Relaxed structures: In4AsP3

The As and P atoms of In4AsP3 were arranged in different patterns on the sites that they share. All patterns used one cell of 16 atoms with 8 of these sites, and the atoms and the lattice relaxed.

In4AsP3 (P1), Cm order with 42% unlike pairs, relaxed in PBE (Quantum ESPRESSO):
16
Lattice="-2.1211 -3.6743 6.9653 2.1211 3.6753 6.9658 -4.2426 7.3498 0.0005" pbc="T T T"
P 0 2.454 2.608
P -2.121 6.122 2.657
In -2.121 1.233 3.445
In -4.242 4.893 3.506
As -2.122 1.23 6.105
P -4.243 4.895 6.11
P 0 4.894 6.11
As -2.122 8.58 6.105
In -2.121 -1.266 6.985
In -4.243 2.493 7.035
In -0.001 2.492 7.035
In -2.122 6.083 6.986
P 0 2.448 9.622
P -2.121 6.129 9.574
In -4.242 4.909 10.411
In -2.121 1.218 10.471

In4AsP3 (Cm), Cm order with 46% unlike pairs, relaxed in PBE (Quantum ESPRESSO):
{"group": "Cm", "cell": {"a": 13.928, "b": 8.485, "c": 10.123, "beta": 133.45}, "sites": [["As", "2a", 0.3948, 0, 0.6661], ["As", "2a", 0.481, 0, 0.3324], ["In", "2a", 0.0851, 0, 0.6673], ["In", "2a", 0.0888, 0.5, 0.6723], ["In", "2a", 0.1612, 0, 0.326], ["In", "2a", 0.1722, 0.5, 0.3331], ["In", "4b", 0.3304, 0.2535, 0.1631], ["In", "4b", 0.417, 0.2549, 0.8362], ["P", "2a", 0.3984, 0.5, 0.6677], ["P", "2a", 0.4774, 0.5, 0.3321], ["P", "4b", 0.1457, 0.2492, 0.1654], ["P", "4b", 0.23, 0.25, 0.834]]}
